Relaxed structures: Ti3HfCN3

Biaxial strain was applied to Ti3HfCN3 in the (0001) plane. Positive strain is tensile. The atoms and the rest of the lattice relaxed, so that the only stress is the imposed one.

Ti3HfCN3 (R3m), relaxed in PBE (Quantum ESPRESSO):
{"group": "R3m", "cell": {"a": 3.086, "c": 30.041}, "sites": [["C", "3a", 0, 0, 0.4964], ["Hf", "3a", 0, 0, 0.8748], ["N", "3a", 0, 0, 0.0012], ["N", "3a", 0, 0, 0.2541], ["N", "3a", 0, 0, 0.7477], ["Ti", "3a", 0, 0, 0.1228], ["Ti", "3a", 0, 0, 0.3744], ["Ti", "3a", 0, 0, 0.6287]]}

Ti3HfCN3 (R3m), -1% biaxial strain in the (0001) plane, relaxed in PBE (Quantum ESPRESSO):
{"group": "R3m", "cell": {"a": 3.055, "c": 30.234}, "sites": [["C", "3a", 0, 0, 0.4963], ["Hf", "3a", 0, 0, 0.8747], ["N", "3a", 0, 0, 0.0013], ["N", "3a", 0, 0, 0.2542], ["N", "3a", 0, 0, 0.7477], ["Ti", "3a", 0, 0, 0.1229], ["Ti", "3a", 0, 0, 0.3743], ["Ti", "3a", 0, 0, 0.6286]]}

Ti3HfCN3 (R3m), +1% biaxial strain in the (0001) plane, relaxed in PBE (Quantum ESPRESSO):
{"group": "R3m", "cell": {"a": 3.117, "c": 29.856}, "sites": [["C", "3a", 0, 0, 0.4966], ["Hf", "3a", 0, 0, 0.8748], ["N", "3a", 0, 0, 0.0012], ["N", "3a", 0, 0, 0.254], ["N", "3a", 0, 0, 0.7477], ["Ti", "3a", 0, 0, 0.1226], ["Ti", "3a", 0, 0, 0.3744], ["Ti", "3a", 0, 0, 0.6288]]}

Ti3HfCN3 (R3m), +2% biaxial strain in the (0001) plane, relaxed in PBE (Quantum ESPRESSO):
{"group": "R3m", "cell": {"a": 3.148, "c": 29.68}, "sites": [["C", "3a", 0, 0, 0.5033], ["Hf", "3a", 0, 0, 0.1251], ["N", "3a", 0, 0, 0.2523], ["N", "3a", 0, 0, 0.7461], ["N", "3a", 0, 0, 0.9989], ["Ti", "3a", 0, 0, 0.3711], ["Ti", "3a", 0, 0, 0.6256], ["Ti", "3a", 0, 0, 0.8775]]}

Ti3HfCN3 (R3m), +2% biaxial strain in the (0001) plane, other dimensions held, relaxed in PBE (Quantum ESPRESSO):
{"group": "R3m", "cell": {"a": 3.148, "c": 30.041}, "sites": [["C", "3a", 0, 0, 0.5033], ["Hf", "3a", 0, 0, 0.1252], ["N", "3a", 0, 0, 0.2523], ["N", "3a", 0, 0, 0.7462], ["N", "3a", 0, 0, 0.9989], ["Ti", "3a", 0, 0, 0.3712], ["Ti", "3a", 0, 0, 0.6256], ["Ti", "3a", 0, 0, 0.8773]]}
